Relaxed structures: In7GaN8

In In7GaN8, every In atom was replaced by Al, Sc or Y. Each began in the structure of In7GaN8, and the atoms and the lattice relaxed within its symmetry.

Al7GaN8 (P3m1), relaxed in PBEsol (VASP):
{"group": "P3m1", "cell": {"a": 3.122, "c": 20.048}, "sites": [["Al", "1a", 0, 0, 0.3765], ["Al", "1a", 0, 0, 0.6248], ["Al", "1a", 0, 0, 0.8732], ["Al", "1b", "1/3", "2/3", 0.2522], ["Al", "1b", "1/3", "2/3", 0.5006], ["Al", "1b", "1/3", "2/3", 0.749], ["Al", "1b", "1/3", "2/3", 0.9973], ["Ga", "1a", 0, 0, 0.1253], ["N", "1a", 0, 0, 0.2233], ["N", "1a", 0, 0, 0.4713], ["N", "1a", 0, 0, 0.7197], ["N", "1a", 0, 0, 0.9681], ["N", "1b", "1/3", "2/3", 0.0922], ["N", "1b", "1/3", "2/3", 0.3471], ["N", "1b", "1/3", "2/3", 0.5955], ["N", "1b", "1/3", "2/3", 0.8439]]}

Y7GaN8 (P3m1), held on the lattice of In7GaN8, relaxed in PBEsol (VASP):
{"group": "P3m1", "cell": {"a": 3.494, "c": 22.683}, "sites": [["Ga", "1a", 0, 0, 0.128], ["N", "1a", 0, 0, 0.2099], ["N", "1a", 0, 0, 0.4632], ["N", "1a", 0, 0, 0.7212], ["N", "1a", 0, 0, 0.9791], ["N", "1b", "1/3", "2/3", 0.11], ["N", "1b", "1/3", "2/3", 0.3344], ["N", "1b", "1/3", "2/3", 0.5922], ["N", "1b", "1/3", "2/3", 0.8502], ["Y", "1a", 0, 0, 0.3665], ["Y", "1a", 0, 0, 0.6244], ["Y", "1a", 0, 0, 0.8824], ["Y", "1b", "1/3", "2/3", 0.0123], ["Y", "1b", "1/3", "2/3", 0.2375], ["Y", "1b", "1/3", "2/3", 0.4954], ["Y", "1b", "1/3", "2/3", 0.7534]]}
